Relaxed structures: Y2Si2O7

In Y2Si2O7, one Y atom in 6 was replaced by Sc, Sr or Hf. All runs used one cell of 33 atoms, in which the atoms and the lattice relaxed.

Sc substituting for Y in Y2Si2O7 (C2/m), 1 in 6, relaxed in r2SCAN (our DFT code):
{"group": "C2", "cell": {"a": 12.722, "b": 8.888, "c": 7.462, "beta": 95.26}, "sites": [["O", "2a", 0, 0.1595, 0], ["O", "4c", 0.0033, 0.5122, 0.7127], ["O", "4c", 0.0054, 0.8129, 0.268], ["O", "4c", 0.0528, 0.1732, 0.6718], ["O", "4c", 0.1095, 0.6587, 0.991], ["O", "4c", 0.1535, 0.3188, 0.4111], ["O", "4c", 0.1625, 0.0177, 0.3964], ["O", "4c", 0.1708, 0.0141, 0.9243], ["O", "4c", 0.1712, 0.3144, 0.9398], ["O", "4c", 0.1745, 0.6874, 0.6746], ["O", "4c", 0.2212, 0.6671, 0.3415], ["Sc", "2b", 0, 0.3539, 0.5], ["Si", "4c", 0.0678, 0.6645, 0.7786], ["Si", "4c", 0.1014, 0.1662, 0.8802], ["Si", "4c", 0.228, 0.1707, 0.452], ["Y", "2b", 0, 0.9723, 0.5], ["Y", "4c", 0.1641, 0.4696, 0.1744], ["Y", "4c", 0.1657, 0.8598, 0.1609]]}

Sc substituting for Y in Y2Si2O7 (C2/m), 1 in 6, relaxed in PBEsol (VASP):
{"group": "C2", "cell": {"a": 12.717, "b": 8.869, "c": 7.444, "beta": 94.92}, "sites": [["O", "2a", 0, 0.16, 0], ["O", "4c", 0.002, 0.511, 0.7136], ["O", "4c", 0.0061, 0.8145, 0.2682], ["O", "4c", 0.0535, 0.1728, 0.6693], ["O", "4c", 0.1089, 0.6591, 0.9938], ["O", "4c", 0.153, 0.32, 0.4102], ["O", "4c", 0.1617, 0.016, 0.3965], ["O", "4c", 0.1717, 0.0129, 0.9251], ["O", "4c", 0.172, 0.316, 0.9395], ["O", "4c", 0.1743, 0.6864, 0.6747], ["O", "4c", 0.2218, 0.6671, 0.3389], ["Sc", "2b", 0, 0.3542, 0.5], ["Si", "4c", 0.0669, 0.6645, 0.7798], ["Si", "4c", 0.1022, 0.1663, 0.8794], ["Si", "4c", 0.2273, 0.1704, 0.4528], ["Y", "2b", 0, 0.9724, 0.5], ["Y", "4c", 0.1641, 0.4698, 0.1739], ["Y", "4c", 0.1656, 0.8599, 0.1612]]}

Sc substituting for Y in Y2Si2O7 (C2/m), 1 in 6, relaxed in BEEF-vdW (VASP):
{"group": "C2", "cell": {"a": 12.863, "b": 8.984, "c": 7.511, "beta": 95.17}, "sites": [["O", "2a", 0, 0.1616, 0], ["O", "4c", 0.0031, 0.5124, 0.7127], ["O", "4c", 0.0052, 0.8126, 0.2693], ["O", "4c", 0.0532, 0.173, 0.6724], ["O", "4c", 0.1093, 0.6589, 0.9905], ["O", "4c", 0.1538, 0.3181, 0.4089], ["O", "4c", 0.1625, 0.0176, 0.3955], ["O", "4c", 0.1704, 0.0149, 0.9267], ["O", "4c", 0.1714, 0.3145, 0.9404], ["O", "4c", 0.1742, 0.6862, 0.6742], ["O", "4c", 0.2215, 0.6667, 0.3421], ["Sc", "2b", 0, 0.3533, 0.5], ["Si", "4c", 0.0677, 0.6643, 0.7777], ["Si", "4c", 0.1015, 0.1668, 0.8814], ["Si", "4c", 0.228, 0.1703, 0.4509], ["Y", "2b", 0, 0.9735, 0.5], ["Y", "4c", 0.1643, 0.4708, 0.1738], ["Y", "4c", 0.1656, 0.8587, 0.1613]]}

Sr substituting for Y in Y2Si2O7 (C2/m), 1 in 6, spin-polarized, relaxed in r2SCAN (our DFT code):
{"group": "C2", "cell": {"a": 12.778, "b": 9.153, "c": 7.57, "beta": 95.61}, "sites": [["O", "2a", 0, 0.1788, 0], ["O", "4c", 0.0034, 0.8141, 0.2749], ["O", "4c", 0.0125, 0.5234, 0.2365], ["O", "4c", 0.0579, 0.1565, 0.6858], ["O", "4c", 0.1195, 0.6799, 0.984], ["O", "4c", 0.1536, 0.635, 0.6484], ["O", "4c", 0.1594, 0.0215, 0.3952], ["O", "4c", 0.1718, 0.0249, 0.9558], ["O", "4c", 0.1718, 0.3189, 0.9294], ["O", "4c", 0.1794, 0.3123, 0.3737], ["O", "4c", 0.228, 0.666, 0.3437], ["Si", "4c", 0.0625, 0.6656, 0.7843], ["Si", "4c", 0.105, 0.1694, 0.8925], ["Si", "4c", 0.2361, 0.1625, 0.4424], ["Sr", "2b", 0, 0.3769, 0.5], ["Y", "2b", 0, 0.9738, 0.5], ["Y", "4c", 0.1672, 0.8593, 0.1731], ["Y", "4c", 0.1688, 0.4761, 0.157]]}

Sr substituting for Y in Y2Si2O7 (C2/m), 1 in 6, spin-polarized, relaxed in PBEsol (VASP):
{"group": "C2", "cell": {"a": 12.785, "b": 9.106, "c": 7.563, "beta": 95.42}, "sites": [["O", "2a", 0, 0.1803, 0], ["O", "4c", 0.0045, 0.8161, 0.2743], ["O", "4c", 0.0135, 0.5217, 0.2364], ["O", "4c", 0.0585, 0.1565, 0.6812], ["O", "4c", 0.1189, 0.6793, 0.9862], ["O", "4c", 0.1532, 0.6354, 0.6487], ["O", "4c", 0.1597, 0.0197, 0.3962], ["O", "4c", 0.1721, 0.0233, 0.9545], ["O", "4c", 0.1727, 0.32, 0.9285], ["O", "4c", 0.1792, 0.3137, 0.3753], ["O", "4c", 0.2261, 0.6657, 0.341], ["Si", "4c", 0.0615, 0.6661, 0.7851], ["Si", "4c", 0.1043, 0.1693, 0.8891], ["Si", "4c", 0.2364, 0.1624, 0.4447], ["Sr", "2b", 0, 0.3753, 0.5], ["Y", "2b", 0, 0.9758, 0.5], ["Y", "4c", 0.1671, 0.86, 0.1729], ["Y", "4c", 0.1695, 0.4751, 0.1568]]}

Sr substituting for Y in Y2Si2O7 (C2/m), 1 in 6, spin-polarized, relaxed in BEEF-vdW (VASP):
{"group": "C2", "cell": {"a": 12.93, "b": 9.218, "c": 7.646, "beta": 95.59}, "sites": [["O", "2a", 0, 0.1798, 0], ["O", "4c", 0.0033, 0.815, 0.2754], ["O", "4c", 0.0136, 0.5241, 0.2361], ["O", "4c", 0.0578, 0.1563, 0.6852], ["O", "4c", 0.1192, 0.6801, 0.9829], ["O", "4c", 0.1523, 0.6332, 0.6487], ["O", "4c", 0.1611, 0.0211, 0.395], ["O", "4c", 0.1712, 0.0249, 0.9553], ["O", "4c", 0.1715, 0.3185, 0.9289], ["O", "4c", 0.1818, 0.3117, 0.372], ["O", "4c", 0.2255, 0.6663, 0.345], ["Si", "4c", 0.0617, 0.6661, 0.7839], ["Si", "4c", 0.1037, 0.1692, 0.8913], ["Si", "4c", 0.238, 0.1619, 0.4421], ["Sr", "2b", 0, 0.3759, 0.5], ["Y", "2b", 0, 0.977, 0.5], ["Y", "4c", 0.1671, 0.8591, 0.1726], ["Y", "4c", 0.1695, 0.4761, 0.1565]]}

Hf substituting for Y in Y2Si2O7 (C2/m), 1 in 6, spin-polarized, relaxed in r2SCAN (our DFT code):
{"group": "C2", "cell": {"a": 12.671, "b": 9.027, "c": 7.452, "beta": 96.68}, "sites": [["Hf", "2b", 0, 0.3609, 0.5], ["O", "2a", 0, 0.1625, 0], ["O", "4c", 0.0052, 0.5209, 0.2921], ["O", "4c", 0.006, 0.8149, 0.2678], ["O", "4c", 0.0512, 0.1703, 0.6718], ["O", "4c", 0.1097, 0.6583, 0.9896], ["O", "4c", 0.1504, 0.3086, 0.3901], ["O", "4c", 0.1644, 0.0136, 0.3985], ["O", "4c", 0.1701, 0.0163, 0.9288], ["O", "4c", 0.1711, 0.6836, 0.6705], ["O", "4c", 0.1713, 0.3136, 0.9414], ["O", "4c", 0.2241, 0.6691, 0.3426], ["Si", "4c", 0.0657, 0.6668, 0.7766], ["Si", "4c", 0.1009, 0.167, 0.8826], ["Si", "4c", 0.2281, 0.1677, 0.4466], ["Y", "2b", 0, 0.9729, 0.5], ["Y", "4c", 0.1671, 0.8587, 0.1633], ["Y", "4c", 0.1684, 0.4723, 0.1719]]}

Hf substituting for Y in Y2Si2O7 (C2/m), 1 in 6, spin-polarized, relaxed in PBEsol (VASP):
{"group": "C2", "cell": {"a": 12.665, "b": 8.981, "c": 7.438, "beta": 96.28}, "sites": [["Hf", "2b", 0, 0.3593, 0.5], ["O", "2a", 0, 0.1641, 0], ["O", "4c", 0.0046, 0.5176, 0.2929], ["O", "4c", 0.007, 0.8149, 0.2689], ["O", "4c", 0.052, 0.1725, 0.6694], ["O", "4c", 0.1092, 0.6575, 0.9919], ["O", "4c", 0.1492, 0.3114, 0.3944], ["O", "4c", 0.1627, 0.0128, 0.3982], ["O", "4c", 0.1704, 0.0144, 0.9276], ["O", "4c", 0.1722, 0.6852, 0.6713], ["O", "4c", 0.1727, 0.3153, 0.9414], ["O", "4c", 0.2244, 0.6685, 0.3399], ["Si", "4c", 0.0657, 0.666, 0.7772], ["Si", "4c", 0.1018, 0.1675, 0.8818], ["Si", "4c", 0.2271, 0.1678, 0.4484], ["Y", "2b", 0, 0.9723, 0.5], ["Y", "4c", 0.1666, 0.859, 0.1629], ["Y", "4c", 0.1683, 0.4717, 0.1721]]}

Hf substituting for Y in Y2Si2O7 (C2/m), 1 in 6, spin-polarized, relaxed in BEEF-vdW (VASP):
{"group": "C2", "cell": {"a": 12.807, "b": 9.1, "c": 7.508, "beta": 96.51}, "sites": [["Hf", "2b", 0, 0.3601, 0.5], ["O", "2a", 0, 0.1635, 0], ["O", "4c", 0.0041, 0.5197, 0.2927], ["O", "4c", 0.006, 0.8139, 0.2692], ["O", "4c", 0.0513, 0.1708, 0.6723], ["O", "4c", 0.1096, 0.6579, 0.9889], ["O", "4c", 0.1507, 0.3097, 0.3909], ["O", "4c", 0.1641, 0.0144, 0.3971], ["O", "4c", 0.1697, 0.0163, 0.9296], ["O", "4c", 0.1713, 0.3136, 0.9418], ["O", "4c", 0.1714, 0.6841, 0.6709], ["O", "4c", 0.224, 0.6686, 0.3433], ["Si", "4c", 0.066, 0.6664, 0.7758], ["Si", "4c", 0.1009, 0.1672, 0.8833], ["Si", "4c", 0.228, 0.168, 0.4461], ["Y", "2b", 0, 0.9739, 0.5], ["Y", "4c", 0.167, 0.8579, 0.1637], ["Y", "4c", 0.1685, 0.4728, 0.1715]]}
